Relaxed structures: InTe

In InTe, one In atom in 16 (4-fold site) was replaced by Al or Pb. All runs used one cell of 32 atoms, in which the atoms and the lattice relaxed.

Al substituting for In (4-fold site) in InTe (I4/mcm), 1 in 16, relaxed in PBE (VASP):
{"group": "I-4m2", "cell": {"a": 12.187, "c": 14.352}, "sites": [["Al", "2c", 0, 0.5, 0.25], ["In", "2a", 0, 0, 0], ["In", "2b", 0, 0, 0.5], ["In", "2d", 0, 0.5, 0.75], ["In", "4e", 0, 0, 0.2506], ["In", "4f", 0, 0.5, 0.0036], ["In", "8g", 0.2492, 0.2492, 0], ["In", "8h", 0.2486, 0.2514, 0.25], ["Te", "8i", 0, 0.1827, 0.1249], ["Te", "8i", 0, 0.1829, 0.6247], ["Te", "8i", 0, 0.3187, 0.8772], ["Te", "8i", 0, 0.3253, 0.3636]]}

Pb substituting for In (4-fold site) in InTe (I4/mcm), 1 in 16, spin-polarized, relaxed in PBE (VASP):
{"group": "I-4m2", "cell": {"a": 12.098, "c": 14.631}, "sites": [["In", "2a", 0, 0, 0], ["In", "2b", 0, 0, 0.5], ["In", "2d", 0, 0.5, 0.75], ["In", "4e", 0, 0, 0.2483], ["In", "4f", 0, 0.5, 0.5019], ["In", "8g", 0.2488, 0.2488, 0.5], ["In", "8h", 0.2488, 0.2512, 0.75], ["Pb", "2c", 0, 0.5, 0.25], ["Te", "8i", 0, 0.182, 0.6261], ["Te", "8i", 0, 0.1835, 0.1242], ["Te", "8i", 0, 0.3081, 0.388], ["Te", "8i", 0, 0.3162, 0.8733]]}
